Crystal record: SnSi7C8 (F-43m)

This crystal was derived from SnSi7Ge8 (F-43m; itself made from SiGe by substitution) by replacing Ge by C.

How was it computed?
The geometry is from LDA (420 eV cutoff) under symmetry constraints. Single-point runs followed with the hybrid HSE06. Values from the machine-learned potential MACE-MPA-0 follow a separate relaxation.

Computing times, on virtual CPUs of a shared Intel Xeon (Granite Rapids) server
Method | k-points | One run
LDA | 5×5×5 | 30 s on 1 CPU
r2SCAN | 5×5×5 | 21 s on 1 CPU
HSE06 | 3×3×3 | 56 s on 1 CPU
MACE-MPA-0 | n/a | under 1 s on 1 CPU
One run is the wall time to compute the 16-atom cell from scratch, at fixed geometry with those k-points, plus any analysis of its bands, orbitals and charges, which differs between methods.

The formation energy's elemental references include diamond-cubic C.

Where are the atoms?
The crystal is cubic (F-43m). Its primitive cell in extended XYZ format, in Å:
16
Lattice="-4.4154 0 4.4154 0 4.4154 4.4154 -4.4154 4.4154 0" pbc="T T T"
Si -6.609 4.415 4.415
Si -4.415 4.415 6.609
Si -4.415 2.222 4.415
Si -6.623 6.623 6.623
Si -4.415 6.609 4.415
Si -4.415 4.415 2.222
Si -2.222 4.415 4.415
C -5.436 3.394 5.436
C -7.727 7.727 7.727
C -7.727 5.519 5.519
C -5.519 5.519 7.727
C -5.436 5.436 3.394
C -3.394 5.436 5.436
C -3.394 3.394 3.394
C -5.519 7.727 5.519
Sn -2.208 2.208 2.208

What does the calculation predict?
Band gap (eV): LDA gives 1.40, HSE06 gives 2.19
Formation energy (eV/atom): LDA gives −0.082, MACE-MPA-0 gives −0.089
Volume per atom (Å³): LDA gives 10.76, MACE-MPA-0 gives 11.17
Bulk modulus (GPa): LDA gives 216, MACE-MPA-0 gives 199

In LDA the gap is nearly direct; the valence edge is mainly C p; the conduction edge is mainly Si p and C s.

What is known of its stability?
At 0 K, LDA finds no imaginary vibration at the zone centre.